Computed properties of SnSi4C (P3m1)

The starting structure is that of Si (Fd-3m), with 1/6 of the Si replaced by C and 1/6 of the Si replaced by Sn in one ordered arrangement.

Method
Structure relaxed by r2SCAN in the program VASP. Relaxed separately: PBEsol (GPAW) and the machine-learned potential MACE-MPA-0.

Computing times, on virtual CPUs of a shared Intel Xeon server
Method | k-points | One run
r2SCAN (VASP) | 11×11×4 | not given
r2SCAN (GPAW) | 11×11×4 | 95 s on 6 CPUs
PBEsol (GPAW) | 11×11×4 | 96 s on 2 CPUs
SCAN (VASP) | 11×11×4 | not given
MACE-MPA-0 | n/a | under 1 s on 1 CPU
One run is the wall time to compute the 6-atom cell from scratch, at fixed geometry with those k-points, plus any analysis of its bands, orbitals and charges, which differs between methods.

The formation energy's elemental references include diamond-cubic C. The density of states is a broadened average over interpolated bands, and can be 20% or more from the value at the Fermi level itself.

Structure
data_SnSi4C
_symmetry_space_group_name_H-M 'P3m1'
_symmetry_Int_Tables_number 156
_cell_length_a 3.722
_cell_length_b 3.722
_cell_length_c 9.391
_cell_angle_alpha 90
_cell_angle_beta 90
_cell_angle_gamma 120
loop_
_atom_site_label
_atom_site_fract_x
_atom_site_fract_y
_atom_site_fract_z
C1 0.6667 0.3333 0.1745
Si1 0.3333 0.6667 0.8705
Si2 0.6667 0.3333 0.3777
Si3 0 0 0.4679
Si4 0.3333 0.6667 0.1181
Sn1 0 0 0.7413

Properties
Property | Method and value
Formation energy (eV/atom) | r2SCAN gives 0.477, PBEsol gives 0.457, MACE-MPA-0 gives 0.386
Volume per atom (Å³) | r2SCAN gives 18.78, PBEsol gives 18.41, MACE-MPA-0 gives 18.44
Bulk modulus (GPa) | MACE-MPA-0 gives 62
Density of states at E_F (states/eV per atom) | r2SCAN gives 0.16, PBEsol gives 0.26

It has no band gap in r2SCAN.

Stability
At 0 K, MACE-MPA-0 finds it unstable, with imaginary vibration in a supercell of 24 atoms (down to 42i cm⁻¹). In r2SCAN it is unstable against its elements.